Relaxed structures: InAlO3

In InAlO3, a fraction x of the Al atoms was replaced by Ga. Every composition used one cell of 10 atoms with 2 of these sites, and the atoms and the lattice relaxed.

InGaO3 (R3m), relaxed in PBE:
{"group": "R3m", "cell": {"a": 3.353, "c": 18.45}, "sites": [["Ga", "3a", 0, 0, 0.6935], ["In", "3a", 0, 0, 0.1926], ["O", "3a", 0, 0, 0.0288], ["O", "3a", 0, 0, 0.5858], ["O", "3a", 0, 0, 0.8023]]}
